Relaxed structures: ZnAl2Se4

The amount of Ge in ZnAl2Se4 was varied, by putting it in place of one Al atom (site 2 of 2) in cells of 35 and 14 atoms. In each cell the atoms and the lattice relaxed.

Ge substituting for Al (site 2 of 2) in ZnAl2Se4 (I-4), 10% Ge, spin-polarized, relaxed in r2SCAN:
{"group": "I-4", "cell": {"a": 12.507, "c": 10.934}, "sites": [["Al", "2d", 0, 0.5, 0.75], ["Al", "8g", 0.1014, 0.3, 0.0008], ["Al", "8g", 0.1022, 0.7984, 0.2476], ["Ge", "2b", 0, 0, 0.5], ["Se", "8g", 0.0456, 0.1555, 0.6408], ["Se", "8g", 0.0458, 0.6544, 0.8692], ["Se", "8g", 0.0519, 0.6465, 0.3691], ["Se", "8g", 0.0531, 0.1524, 0.1307], ["Se", "8g", 0.2444, 0.7508, 0.6283], ["Zn", "2a", 0, 0, 0], ["Zn", "8g", 0.0995, 0.3013, 0.5028]]}

Ge substituting for Al (site 2 of 2) in ZnAl2Se4 (I-4), 10% Ge, spin-polarized, relaxed in PBE:
{"group": "I-4", "cell": {"a": 12.637, "c": 11.009}, "sites": [["Al", "2d", 0, 0.5, 0.75], ["Al", "8g", 0.1016, 0.2999, 0.0009], ["Al", "8g", 0.1024, 0.7982, 0.2474], ["Ge", "2b", 0, 0, 0.5], ["Se", "8g", 0.0453, 0.1557, 0.6417], ["Se", "8g", 0.0453, 0.6553, 0.8682], ["Se", "8g", 0.052, 0.646, 0.3686], ["Se", "8g", 0.0534, 0.1525, 0.1315], ["Se", "8g", 0.2439, 0.751, 0.6287], ["Zn", "2a", 0, 0, 0], ["Zn", "8g", 0.0995, 0.3016, 0.5033]]}

Ge substituting for Al (site 2 of 2) in ZnAl2Se4 (I-4), 25% Ge, relaxed in r2SCAN:
14
Lattice="-5.4701 -3.968 -0.0084 -5.4701 3.968 0.0084 0 -0.0169 -7.9875" pbc="T T T"
Se -6.983 1.995 -7.954
Se -9.522 -0.003 -5.953
Se -3.973 -0.099 -5.911
Al -2.735 1.949 -5.94
Al -10.932 -0.008 -3.994
Zn -5.474 -0.008 -3.994
Se -6.881 2.01 -4.04
Se -6.881 -2.027 -3.947
Se -3.973 0.082 -2.076
Al -2.735 -1.966 -2.048
Se -9.522 -0.014 -2.035
Se -6.983 -2.012 -0.033
Ge -5.442 0 0
Zn -0.016 0 0

Ge substituting for Al (site 2 of 2) in ZnAl2Se4 (I-4), 25% Ge, relaxed in PBE:
14
Lattice="-5.5107 -4.0134 -0.008 -5.5107 4.0134 0.008 0 -0.0161 -8.069" pbc="T T T"
Se -7.044 2.02 -8.036
Se -3.991 -0.105 -5.974
Se -9.586 0 -6.011
Al -2.756 1.969 -5.996
Se -6.938 2.037 -4.091
Se -6.938 -2.053 -3.978
Al -11.013 -0.008 -4.034
Zn -5.511 -0.008 -4.034
Al -2.756 -1.986 -2.073
Se -9.586 -0.016 -2.058
Se -3.991 0.089 -2.095
Se -7.044 -2.036 -0.033
Ge -5.485 0 0
Zn -0.021 0 0
